Sr3STe2 (I4/mmm)

The starting structure is a calculated one from the Alexandria database (agm005831194).

The geometry is from PBEsol (Quantum ESPRESSO, 40 Ry cutoff) under symmetry constraints. Single-point runs followed with the hybrid HSE06 (VASP).

Computing times, on virtual CPUs of a shared Intel Xeon server
Method | k-points | One run
PBEsol (Quantum ESPRESSO) | 5×5×5 | 3.9 min on 1 CPU
r2SCAN (VASP) | 5×5×5 | not given
SCAN+rVV10 (VASP) | 5×5×5 | not given
MN15 (VASP) | 3×3×3 | not given
HSE06 (VASP) | 3×3×3 | not given
One run is the wall time to compute the 6-atom cell from scratch, at fixed geometry with those k-points, plus any analysis of its bands, orbitals and charges, which differs between methods.

Spin-orbit coupling is left out of the gap, though the crystal holds Te. The formation energy's elemental references include the S8 molecule. A mobility here is the drift mobility that phonons alone allow, with no impurities, defects or alloy disorder; a Hall mobility can be 0.6 to 2 times that. It is from the Boltzmann equation at its own method's geometry, with bands fitted to a separate HSE06 run and spin–orbit coupling added. The phonons and couplings are PBEsol's, as the program for them takes no meta-GGA. The phonons are adjusted to match the speeds of sound and zone-centre vibrations of that method, and PBEsol's permittivity is lowered by a rule tuned to measured ones. In tests with r2SCAN the mobility was 0.7 to 1.2 times the highest measured one for the purest crystals (Si, Ge, GaAs and InP). Across 33 crystals this ratio was typically 1.3, as it was with PBEsol, and between 0.8 and 5 in four cases out of five. A change of under about 10% can be numerical. For electrons, two kinds of valley lie so close in energy that HSE06's usual error could change the mobility greatly.

data_Sr3STe2
_symmetry_space_group_name_H-M 'I4/mmm'
_symmetry_Int_Tables_number 139
_cell_length_a 4.55
_cell_length_b 4.55
_cell_length_c 19.126
_cell_angle_alpha 90
_cell_angle_beta 90
_cell_angle_gamma 90
loop_
_atom_site_label
_atom_site_fract_x
_atom_site_fract_y
_atom_site_fract_z
S1 0 0 0.5
Sr1 0 0 0
Sr2 0 0 0.3438
Te1 0 0 0.1684

Property | Method and value
Band gap (eV) | PBEsol gives 1.54, HSE06 gives 2.41
Formation energy (eV/atom) | PBEsol gives −1.836
Volume per atom (Å³) | PBEsol gives 33.00
Electron mobility at 300 K (mean over directions), in cm²/(V s) | PBEsol gives 50.6

In PBEsol the gap is indirect; the valence edge is mainly Te p; the conduction edge is mainly Sr d. MN15 typically makes a semiconductor's gap 1.1 eV too wide. The hybrid MN15 in the program VASP disagrees on the band gap, giving 3.58 eV.

At 0 K, PBEsol finds no imaginary vibration at the zone centre.